Relaxed structures: Al2InGa5As7Sb

A uniaxial stress strained Al2InGa5As7Sb along [001]. Positive strain is tensile. Indices refer to the conventional cell of the ordered crystal (Pm). The atoms and the rest of the lattice relaxed, so that the only stress is the imposed one.

Al2InGa5As7Sb (Pm), relaxed in vdW-DF3-opt2 (Quantum ESPRESSO):
{"group": "Pm", "cell": {"a": 7.129, "b": 4.109, "c": 13.695, "beta": 100.16}, "sites": [["Al", "1a", 0.2375, 0, 0.7544], ["Al", "1a", 0.4961, 0, 0.4842], ["As", "1a", 0.0643, 0, 0.1898], ["As", "1a", 0.3083, 0, 0.9399], ["As", "1a", 0.8153, 0, 0.4339], ["As", "1b", 0.0771, 0.5, 0.6838], ["As", "1b", 0.3098, 0.5, 0.4307], ["As", "1b", 0.5608, 0.5, 0.1884], ["As", "1b", 0.8173, 0.5, 0.9531], ["Ga", "1a", 0.0036, 0, 0.0079], ["Ga", "1a", 0.7509, 0, 0.2482], ["Ga", "1b", 0.0017, 0.5, 0.4969], ["Ga", "1b", 0.2479, 0.5, 0.2482], ["Ga", "1b", 0.496, 0.5, 0.0031], ["In", "1b", 0.7687, 0.5, 0.7595], ["Sb", "1a", 0.5446, 0, 0.6781]]}

Al2InGa5As7Sb (Pm), -1% uniaxial strain along [001], relaxed in r2SCAN (VASP):
{"group": "Pm", "cell": {"a": 7.099, "b": 4.093, "c": 13.476, "beta": 99.98}, "sites": [["Al", "1a", 0.2364, 0, 0.7539], ["Al", "1a", 0.4952, 0, 0.4837], ["As", "1a", 0.0645, 0, 0.1904], ["As", "1a", 0.3086, 0, 0.9405], ["As", "1a", 0.8153, 0, 0.4342], ["As", "1b", 0.0775, 0.5, 0.6836], ["As", "1b", 0.3096, 0.5, 0.4307], ["As", "1b", 0.5611, 0.5, 0.1887], ["As", "1b", 0.8182, 0.5, 0.9538], ["Ga", "1a", 0.0033, 0, 0.0078], ["Ga", "1a", 0.7506, 0, 0.248], ["Ga", "1b", 0.0015, 0.5, 0.4963], ["Ga", "1b", 0.2474, 0.5, 0.2476], ["Ga", "1b", 0.4964, 0.5, 0.0028], ["In", "1b", 0.7685, 0.5, 0.7589], ["Sb", "1a", 0.5458, 0, 0.6791]]}

Al2InGa5As7Sb (Pm), -1% uniaxial strain along [001], relaxed in PBEsol (GPAW):
{"group": "Pm", "cell": {"a": 7.112, "b": 4.096, "c": 13.495, "beta": 99.94}, "sites": [["Al", "1a", 0.2367, 0, 0.7546], ["Al", "1a", 0.4958, 0, 0.484], ["As", "1a", 0.0642, 0, 0.1902], ["As", "1a", 0.3091, 0, 0.9407], ["As", "1a", 0.8156, 0, 0.4346], ["As", "1b", 0.0771, 0.5, 0.6841], ["As", "1b", 0.3099, 0.5, 0.4314], ["As", "1b", 0.5614, 0.5, 0.1887], ["As", "1b", 0.8174, 0.5, 0.9524], ["Ga", "1a", 0.0031, 0, 0.007], ["Ga", "1a", 0.7505, 0, 0.248], ["Ga", "1b", 0.0013, 0.5, 0.4966], ["Ga", "1b", 0.2477, 0.5, 0.2476], ["Ga", "1b", 0.4963, 0.5, 0.0024], ["In", "1b", 0.7685, 0.5, 0.7584], ["Sb", "1a", 0.5453, 0, 0.6791]]}

Al2InGa5As7Sb (Pm), -0.5% uniaxial strain along [001], relaxed in r2SCAN (VASP):
{"group": "Pm", "cell": {"a": 7.09, "b": 4.09, "c": 13.544, "beta": 100.08}, "sites": [["Al", "1a", 0.2366, 0, 0.754], ["Al", "1a", 0.4955, 0, 0.4839], ["As", "1a", 0.0645, 0, 0.1901], ["As", "1a", 0.3084, 0, 0.9403], ["As", "1a", 0.8154, 0, 0.434], ["As", "1b", 0.0772, 0.5, 0.6836], ["As", "1b", 0.3095, 0.5, 0.4305], ["As", "1b", 0.561, 0.5, 0.1886], ["As", "1b", 0.8179, 0.5, 0.9535], ["Ga", "1a", 0.0034, 0, 0.0079], ["Ga", "1a", 0.7509, 0, 0.2482], ["Ga", "1b", 0.0017, 0.5, 0.4966], ["Ga", "1b", 0.2476, 0.5, 0.2479], ["Ga", "1b", 0.4964, 0.5, 0.003], ["In", "1b", 0.7684, 0.5, 0.7592], ["Sb", "1a", 0.5455, 0, 0.6787]]}

Al2InGa5As7Sb (Pm), -0.5% uniaxial strain along [001], relaxed in PBEsol (GPAW):
{"group": "Pm", "cell": {"a": 7.103, "b": 4.093, "c": 13.563, "beta": 100.05}, "sites": [["Al", "1a", 0.2369, 0, 0.7547], ["Al", "1a", 0.4961, 0, 0.4842], ["As", "1a", 0.0642, 0, 0.19], ["As", "1a", 0.3088, 0, 0.9404], ["As", "1a", 0.8156, 0, 0.4343], ["As", "1b", 0.0768, 0.5, 0.6839], ["As", "1b", 0.3098, 0.5, 0.4312], ["As", "1b", 0.5613, 0.5, 0.1886], ["As", "1b", 0.8172, 0.5, 0.9522], ["Ga", "1a", 0.0032, 0, 0.0072], ["Ga", "1a", 0.7507, 0, 0.2482], ["Ga", "1b", 0.0016, 0.5, 0.4968], ["Ga", "1b", 0.2479, 0.5, 0.2479], ["Ga", "1b", 0.4963, 0.5, 0.0027], ["In", "1b", 0.7685, 0.5, 0.7588], ["Sb", "1a", 0.5451, 0, 0.6788]]}

Al2InGa5As7Sb (Pm), +0.5% uniaxial strain along [001], relaxed in r2SCAN (VASP):
{"group": "Pm", "cell": {"a": 7.077, "b": 4.084, "c": 13.68, "beta": 100.27}, "sites": [["Al", "1a", 0.2368, 0, 0.7542], ["Al", "1a", 0.4961, 0, 0.4841], ["As", "1a", 0.0643, 0, 0.1898], ["As", "1a", 0.3079, 0, 0.9399], ["As", "1a", 0.8154, 0, 0.4335], ["As", "1b", 0.0766, 0.5, 0.6833], ["As", "1b", 0.3095, 0.5, 0.4301], ["As", "1b", 0.5608, 0.5, 0.1883], ["As", "1b", 0.8175, 0.5, 0.9532], ["Ga", "1a", 0.0037, 0, 0.0085], ["Ga", "1a", 0.7511, 0, 0.2486], ["Ga", "1b", 0.002, 0.5, 0.4967], ["Ga", "1b", 0.2481, 0.5, 0.2483], ["Ga", "1b", 0.4963, 0.5, 0.0034], ["In", "1b", 0.769, 0.5, 0.76], ["Sb", "1a", 0.545, 0, 0.678]]}

Al2InGa5As7Sb (Pm), +0.5% uniaxial strain along [001], relaxed in PBEsol (GPAW):
{"group": "Pm", "cell": {"a": 7.085, "b": 4.088, "c": 13.699, "beta": 100.28}, "sites": [["Al", "1a", 0.2372, 0, 0.7548], ["Al", "1a", 0.4967, 0, 0.4847], ["As", "1a", 0.064, 0, 0.1896], ["As", "1a", 0.3083, 0, 0.94], ["As", "1a", 0.8157, 0, 0.4338], ["As", "1b", 0.0761, 0.5, 0.6837], ["As", "1b", 0.3098, 0.5, 0.4308], ["As", "1b", 0.5611, 0.5, 0.1882], ["As", "1b", 0.8168, 0.5, 0.9519], ["Ga", "1a", 0.0034, 0, 0.0077], ["Ga", "1a", 0.751, 0, 0.2485], ["Ga", "1b", 0.0021, 0.5, 0.4972], ["Ga", "1b", 0.2483, 0.5, 0.2484], ["Ga", "1b", 0.4962, 0.5, 0.0031], ["In", "1b", 0.7686, 0.5, 0.7595], ["Sb", "1a", 0.5447, 0, 0.6783]]}

Al2InGa5As7Sb (Pm), +1% uniaxial strain along [001], relaxed in r2SCAN (VASP):
{"group": "Pm", "cell": {"a": 7.073, "b": 4.08, "c": 13.748, "beta": 100.37}, "sites": [["Al", "1a", 0.2369, 0, 0.7544], ["Al", "1a", 0.4964, 0, 0.4841], ["As", "1a", 0.0641, 0, 0.1896], ["As", "1a", 0.3078, 0, 0.9398], ["As", "1a", 0.8156, 0, 0.4333], ["As", "1b", 0.0762, 0.5, 0.6833], ["As", "1b", 0.3095, 0.5, 0.4299], ["As", "1b", 0.5607, 0.5, 0.1881], ["As", "1b", 0.8173, 0.5, 0.9531], ["Ga", "1a", 0.0039, 0, 0.0086], ["Ga", "1a", 0.7512, 0, 0.2486], ["Ga", "1b", 0.0022, 0.5, 0.4968], ["Ga", "1b", 0.2483, 0.5, 0.2485], ["Ga", "1b", 0.4962, 0.5, 0.0036], ["In", "1b", 0.7693, 0.5, 0.7605], ["Sb", "1a", 0.5445, 0, 0.6777]]}

Al2InGa5As7Sb (Pm), +1% uniaxial strain along [001], relaxed in PBEsol (GPAW):
{"group": "Pm", "cell": {"a": 7.076, "b": 4.085, "c": 13.767, "beta": 100.4}, "sites": [["Al", "1a", 0.2373, 0, 0.7549], ["Al", "1a", 0.4971, 0, 0.4849], ["As", "1a", 0.064, 0, 0.1894], ["As", "1a", 0.308, 0, 0.9398], ["As", "1a", 0.8158, 0, 0.4335], ["As", "1b", 0.0757, 0.5, 0.6836], ["As", "1b", 0.3098, 0.5, 0.4306], ["As", "1b", 0.561, 0.5, 0.188], ["As", "1b", 0.8166, 0.5, 0.9517], ["Ga", "1a", 0.0035, 0, 0.0079], ["Ga", "1a", 0.7512, 0, 0.2486], ["Ga", "1b", 0.0024, 0.5, 0.4974], ["Ga", "1b", 0.2485, 0.5, 0.2486], ["Ga", "1b", 0.4962, 0.5, 0.0034], ["In", "1b", 0.7686, 0.5, 0.7598], ["Sb", "1a", 0.5444, 0, 0.678]]}

Al2InGa5As7Sb (Pm), +1% uniaxial strain along [001], relaxed in vdW-DF3-opt2 (Quantum ESPRESSO):
{"group": "Pm", "cell": {"a": 7.113, "b": 4.103, "c": 13.832, "beta": 100.39}, "sites": [["Al", "1a", 0.2378, 0, 0.7546], ["Al", "1a", 0.4968, 0, 0.4846], ["As", "1a", 0.0643, 0, 0.1895], ["As", "1a", 0.3077, 0, 0.9395], ["As", "1a", 0.8153, 0, 0.4334], ["As", "1b", 0.0764, 0.5, 0.6836], ["As", "1b", 0.3097, 0.5, 0.4303], ["As", "1b", 0.5606, 0.5, 0.1881], ["As", "1b", 0.8168, 0.5, 0.9527], ["Ga", "1a", 0.0039, 0, 0.0083], ["Ga", "1a", 0.7513, 0, 0.2484], ["Ga", "1b", 0.0022, 0.5, 0.4972], ["Ga", "1b", 0.2483, 0.5, 0.2486], ["Ga", "1b", 0.4959, 0.5, 0.0035], ["In", "1b", 0.7689, 0.5, 0.7603], ["Sb", "1a", 0.5441, 0, 0.6775]]}

Al2InGa5As7Sb (Pm), +1% uniaxial strain along [001], other dimensions held, relaxed in r2SCAN (VASP):
{"group": "Pm", "cell": {"a": 7.086, "b": 4.088, "c": 13.748, "beta": 100.28}, "sites": [["Al", "1a", 0.2368, 0, 0.7544], ["Al", "1a", 0.4962, 0, 0.4841], ["As", "1a", 0.0642, 0, 0.1897], ["As", "1a", 0.308, 0, 0.9399], ["As", "1a", 0.8155, 0, 0.4334], ["As", "1b", 0.0762, 0.5, 0.6834], ["As", "1b", 0.3094, 0.5, 0.4299], ["As", "1b", 0.5608, 0.5, 0.1882], ["As", "1b", 0.8175, 0.5, 0.9531], ["Ga", "1a", 0.0039, 0, 0.0085], ["Ga", "1a", 0.7511, 0, 0.2486], ["Ga", "1b", 0.0021, 0.5, 0.4968], ["Ga", "1b", 0.2482, 0.5, 0.2484], ["Ga", "1b", 0.4964, 0.5, 0.0036], ["In", "1b", 0.7691, 0.5, 0.7604], ["Sb", "1a", 0.5446, 0, 0.6778]]}

Al2InGa5As7Sb (Pm), +1% uniaxial strain along [001], other dimensions held, relaxed in PBEsol (GPAW):
{"group": "Pm", "cell": {"a": 7.096, "b": 4.09, "c": 13.767, "beta": 100.26}, "sites": [["Al", "1a", 0.2374, 0, 0.7548], ["Al", "1a", 0.4968, 0, 0.4849], ["As", "1a", 0.064, 0, 0.1894], ["As", "1a", 0.3082, 0, 0.9398], ["As", "1a", 0.8155, 0, 0.4336], ["As", "1b", 0.0758, 0.5, 0.6837], ["As", "1b", 0.3097, 0.5, 0.4306], ["As", "1b", 0.561, 0.5, 0.1881], ["As", "1b", 0.8168, 0.5, 0.9517], ["Ga", "1a", 0.0036, 0, 0.0078], ["Ga", "1a", 0.7511, 0, 0.2486], ["Ga", "1b", 0.0021, 0.5, 0.4973], ["Ga", "1b", 0.2484, 0.5, 0.2485], ["Ga", "1b", 0.4964, 0.5, 0.0033], ["In", "1b", 0.7686, 0.5, 0.7597], ["Sb", "1a", 0.5447, 0, 0.6782]]}
